Relaxed structures: Pb4Se3Te

In Pb4Se3Te, a fraction x of the Se atoms was replaced by S. Every composition used one cell of 8 atoms with 3 of these sites, and the atoms and the lattice relaxed.

Pb4Se3Te (Cmmm), relaxed in HSE06 (our DFT code):
{"group": "Cmmm", "cell": {"a": 8.853, "b": 12.522, "c": 4.427}, "sites": [["Pb", "4g", 0.2394, 0, 0], ["Pb", "4j", 0, 0.245, 0.5], ["Se", "2d", 0, 0, 0.5], ["Se", "4e", 0.25, 0.25, 0], ["Te", "2c", 0, 0.5, 0.5]]}

Pb4Se3Te (Cmmm), relaxed in r2SCAN-L (VASP):
{"group": "Cmmm", "cell": {"a": 8.884, "b": 12.572, "c": 4.448}, "sites": [["Pb", "4g", 0.2396, 0, 0], ["Pb", "4j", 0, 0.2447, 0.5], ["Se", "2d", 0, 0, 0.5], ["Se", "4e", 0.25, 0.25, 0], ["Te", "2c", 0, 0.5, 0.5]]}

Pb4Se3Te (Cmmm), relaxed in LAK (VASP):
{"group": "Cmmm", "cell": {"a": 9.06, "b": 12.812, "c": 4.529}, "sites": [["Pb", "4g", 0.2395, 0, 0], ["Pb", "4j", 0, 0.2451, 0.5], ["Se", "2d", 0, 0, 0.5], ["Se", "4e", 0.25, 0.25, 0], ["Te", "2c", 0, 0.5, 0.5]]}

Pb4Se3Te (Cmmm), relaxed in revM06 (VASP):
{"group": "Cmmm", "cell": {"a": 8.882, "b": 12.586, "c": 4.471}, "sites": [["Pb", "4g", 0.2395, 0, 0], ["Pb", "4j", 0, 0.2448, 0.5], ["Se", "2d", 0, 0, 0.5], ["Se", "4e", 0.25, 0.25, 0], ["Te", "2c", 0, 0.5, 0.5]]}

Pb4Se2STe (Cmmm), relaxed in r2SCAN-L (VASP):
{"group": "Cmmm", "cell": {"a": 8.805, "b": 12.457, "c": 4.406}, "sites": [["Pb", "4g", 0.2328, 0, 0], ["Pb", "4j", 0, 0.2416, 0.5], ["S", "2d", 0, 0, 0.5], ["Se", "4e", 0.25, 0.25, 0], ["Te", "2c", 0, 0.5, 0.5]]}

Pb4Se2STe (Cmmm), relaxed in LAK (VASP):
{"group": "Cmmm", "cell": {"a": 8.975, "b": 12.69, "c": 4.485}, "sites": [["Pb", "4g", 0.2334, 0, 0], ["Pb", "4j", 0, 0.2419, 0.5], ["S", "2d", 0, 0, 0.5], ["Se", "4e", 0.25, 0.25, 0], ["Te", "2c", 0, 0.5, 0.5]]}

Pb4Se2STe (Cmmm), relaxed in revM06 (VASP):
{"group": "Cmmm", "cell": {"a": 8.799, "b": 12.477, "c": 4.437}, "sites": [["Pb", "4g", 0.2336, 0, 0], ["Pb", "4j", 0, 0.2416, 0.5], ["S", "2d", 0, 0, 0.5], ["Se", "4e", 0.25, 0.25, 0], ["Te", "2c", 0, 0.5, 0.5]]}

Pb4Se2STe (Cmmm), relaxed in LDA (CP2K):
{"group": "Cmmm", "cell": {"a": 8.539, "b": 12.079, "c": 4.272}, "sites": [["Pb", "4g", 0.2326, 0, 0], ["Pb", "4j", 0, 0.2414, 0.5], ["S", "2d", 0, 0, 0.5], ["Se", "4e", 0.25, 0.25, 0], ["Te", "2c", 0, 0.5, 0.5]]}

Pb4SeS2Te (Cmmm), unstable to distortion according to a learned potential, relaxed in HSE06 (our DFT code):
{"group": "Cmmm", "cell": {"a": 8.728, "b": 12.35, "c": 4.364}, "sites": [["Pb", "4g", 0.2395, 0, 0], ["Pb", "4j", 0, 0.2452, 0.5], ["S", "4e", 0.25, 0.25, 0], ["Se", "2d", 0, 0, 0.5], ["Te", "2c", 0, 0.5, 0.5]]}

Pb4SeS2Te (Cmmm), unstable to distortion according to a learned potential, relaxed in revM06 (VASP):
{"group": "Cmmm", "cell": {"a": 8.762, "b": 12.421, "c": 4.411}, "sites": [["Pb", "4g", 0.2394, 0, 0], ["Pb", "4j", 0, 0.245, 0.5], ["S", "4e", 0.25, 0.25, 0], ["Se", "2d", 0, 0, 0.5], ["Te", "2c", 0, 0.5, 0.5]]}

Pb4SeS2Te (Cmmm), unstable to distortion according to a learned potential, relaxed in LDA (CP2K):
{"group": "Cmmm", "cell": {"a": 8.488, "b": 12.019, "c": 4.248}, "sites": [["Pb", "4g", 0.2389, 0, 0], ["Pb", "4j", 0, 0.2449, 0.5], ["S", "4e", 0.25, 0.25, 0], ["Se", "2d", 0, 0, 0.5], ["Te", "2c", 0, 0.5, 0.5]]}

Pb4S3Te (Cmmm), relaxed in HSE06 (our DFT code):
{"group": "Cmmm", "cell": {"a": 8.642, "b": 12.231, "c": 4.322}, "sites": [["Pb", "4g", 0.2333, 0, 0], ["Pb", "4j", 0, 0.2423, 0.5], ["S", "2d", 0, 0, 0.5], ["S", "4e", 0.25, 0.25, 0], ["Te", "2c", 0, 0.5, 0.5]]}

Pb4S3Te (Cmmm), relaxed in r2SCAN-L (VASP):
{"group": "Cmmm", "cell": {"a": 8.663, "b": 12.261, "c": 4.334}, "sites": [["Pb", "4g", 0.233, 0, 0], ["Pb", "4j", 0, 0.2419, 0.5], ["S", "2d", 0, 0, 0.5], ["S", "4e", 0.25, 0.25, 0], ["Te", "2c", 0, 0.5, 0.5]]}

Pb4S3Te (Cmmm), relaxed in LAK (VASP):
{"group": "Cmmm", "cell": {"a": 8.824, "b": 12.484, "c": 4.41}, "sites": [["Pb", "4g", 0.2333, 0, 0], ["Pb", "4j", 0, 0.2424, 0.5], ["S", "2d", 0, 0, 0.5], ["S", "4e", 0.25, 0.25, 0], ["Te", "2c", 0, 0.5, 0.5]]}

Pb4S3Te (Cmmm), relaxed in revM06 (VASP):
{"group": "Cmmm", "cell": {"a": 8.673, "b": 12.305, "c": 4.372}, "sites": [["Pb", "4g", 0.2335, 0, 0], ["Pb", "4j", 0, 0.2421, 0.5], ["S", "2d", 0, 0, 0.5], ["S", "4e", 0.25, 0.25, 0], ["Te", "2c", 0, 0.5, 0.5]]}

Pb4S3Te (Cmmm), relaxed in LDA (CP2K):
{"group": "Cmmm", "cell": {"a": 8.403, "b": 11.905, "c": 4.211}, "sites": [["Pb", "4g", 0.2326, 0, 0], ["Pb", "4j", 0, 0.2418, 0.5], ["S", "2d", 0, 0, 0.5], ["S", "4e", 0.25, 0.25, 0], ["Te", "2c", 0, 0.5, 0.5]]}
